SnB2O3Cl2 (P31m)

SnB2O3Cl2 was derived from SnB2O3F2 (P31m) by replacing F by Cl.

Structure relaxed by r2SCAN+rVV10 in our DFT code. Also run on that structure: the hybrid HSE06 (VASP) and the hybrid RS-DDH+SOC (our DFT code). Relaxed separately: rVV10 (our DFT code).

Computing times, on virtual CPUs of a shared Intel Xeon server
Method | k-points | One run
r2SCAN+rVV10 (our DFT code) | 6×6×5 | 40 s on 1 CPU
rVV10 (our DFT code) | 6×6×5 | 32 s on 1 CPU
SCAN+rVV10 (VASP) | 6×6×5 | not given
r2SCAN (our DFT code) | 6×6×5 | 22 s on 1 CPU
RS-DDH+SOC (our DFT code) | 4×4×3 | 2.7 min on 2 CPUs
HSE06 (VASP) | 4×4×4 | not given
RPA@r2SCAN (VASP) | n/a | not given
HSE06+BSE (VASP) | 6×6×5 | not given
One run is the wall time to compute the 8-atom cell from scratch, at fixed geometry with those k-points, plus any analysis of its bands, orbitals and charges, which differs between methods. One run of RS-DDH+SOC (our DFT code) leaves out the run for its permittivity. Semilocal runs correct the energies, forces and stresses of HSE06 (VASP) for a coarse k-mesh, and a single run's time leaves them out. The time of a method with +BSE in its name includes its semilocal bands and screening, but not the run whose gap it borrows. The RPA's time for a cell covers about twenty starts of its program, on the primitive cell and several k-meshes, which count as one run.

RS-DDH is a range-separated dielectric-dependent hybrid on PBE, with a quarter of exact exchange within the Thomas-Fermi range and a share 1/ε∞ beyond it. By the cell's electronic permittivity in r2SCAN, 1/ε∞ is 21.2%. The HSE06 k-mesh is coarse, which can put its gap about 0.05 eV off.

The crystal is trigonal (P31m). Its primitive cell in POSCAR format:
SnB2O3Cl2
1.0
4.7534 0 0
-2.3767 4.1166 0
0 0 5.3017
B O Cl Sn
2 3 2 1
Direct
0.3333 0.6667 0.3958
0.6667 0.3333 0.3958
0.4314 0 0.3155
0 0.4314 0.3155
0.5686 0.5686 0.3155
0.3333 0.6667 0.7662
0.6667 0.3333 0.7662
0 0 0.0374

B has 1 Cl at 1.96 and 3 O at 1.47 Å.

Band gap (eV): r2SCAN+rVV10 gives 2.73, HSE06 gives 3.62, rVV10 gives 2.25, RS-DDH+SOC gives 4.00
Formation energy (eV/atom): r2SCAN+rVV10 gives −1.730, rVV10 gives −1.709
Volume per atom (Å³): r2SCAN+rVV10 gives 12.97, rVV10 gives 13.48
Bulk modulus (GPa): rVV10 gives 92
Harmonic-mean electron mass (m_e): r2SCAN+rVV10 gives 0.714, HSE06 gives 0.700, rVV10 gives 0.759
Shear modulus (GPa): rVV10 gives 44
Highest TO phonon at Γ (cm⁻¹): r2SCAN+rVV10 gives 960, rVV10 gives 922

In r2SCAN+rVV10 the gap is indirect; the valence edge is mainly Cl p; the conduction edge is mainly Sn p. Excitons were added by the Bethe-Salpeter equation (HSE06+BSE, in VASP), on r2SCAN bands moved rigidly to the gap of HSE06. In tests, such excitons' binding energies lay 10 to 90% above those of published calculations. The ions are held still. In a polar crystal their screening weakens the real binding, at times severalfold if it is well under 1 eV. The equation's k-mesh and limited bands can put its refractive index 5% off, or 10% near the absorption edge. HSE06's gap is often 1 to 3 eV too narrow in a wide-gap crystal, and about 1 eV in a thin film, which puts the excitons too low by as much, and an index up to 15% too high. In HSE06+BSE, the lowest direct exciton's binding energy is 0.63 eV and the mean refractive index at 589 nm is 2.35. The binding energy counts from the smallest direct gap, and that exciton is dark or weak.

At 0 K, r2SCAN+rVV10 finds a vibration that is very soft or unstable, though rVV10 finds no imaginary vibration at the zone centre. The RPA's numerical error is about 5 meV per atom in a crystal with a clear gap and 15 in one without, or at times three times that, so it doesn't resolve smaller differences. In RPA@r2SCAN (VASP), at the r2SCAN+rVV10 geometry, this crystal's formation energy from the elements is −1.690 eV/atom.